Relaxed structures: C

Sheets with different numbers of (0001) layers were taken from layered C, stacked as in the bulk. Each sheet stands free in vacuum, and its atoms and in-plane lattice relaxed.

A sheet of C (R-3m), 1 layer, relaxed in rev-vdW-DF2 (VASP):
2
Lattice="2.4654 0 0 -1.2327 2.1351 0 0 0 13.0003" pbc="T T F"
C 0 0 6.5
C 0 1.423 6.5

A sheet of C (R-3m), 2 layers, relaxed in LDA (Quantum ESPRESSO) (doubtful: the cells may differ in a second way, such as a distortion that only some of them made, so their differences needn't come from the stated change):
4
Lattice="2.4441 0 0 -1.222 2.1166 0 0 0 16.4518" pbc="T T F"
C 0 0 6.471
C 0 1.411 6.471
C 0 0 9.981
C 0 1.411 9.981

A sheet of C (R-3m), 3 layers, relaxed in rev-vdW-DF2 (VASP):
6
Lattice="2.4655 0 0 -1.2328 2.1352 0 0 0 19.7442" pbc="T T F"
C 0 0 6.463
C 0 1.423 6.463
C 0 0 9.957
C 0 1.423 9.958
C 1.233 0.712 13.276
C 0 1.423 13.275

A sheet of C (R-3m), 3 layers, relaxed in LDA (Quantum ESPRESSO):
6
Lattice="2.4442 0 0 -1.2221 2.1167 0 0 0 19.7442" pbc="T T F"
C 0 0 6.441
C 0 1.411 6.44
C 0 0 9.973
C 0 1.411 9.974
C 1.222 0.706 13.283
C 0 1.411 13.282
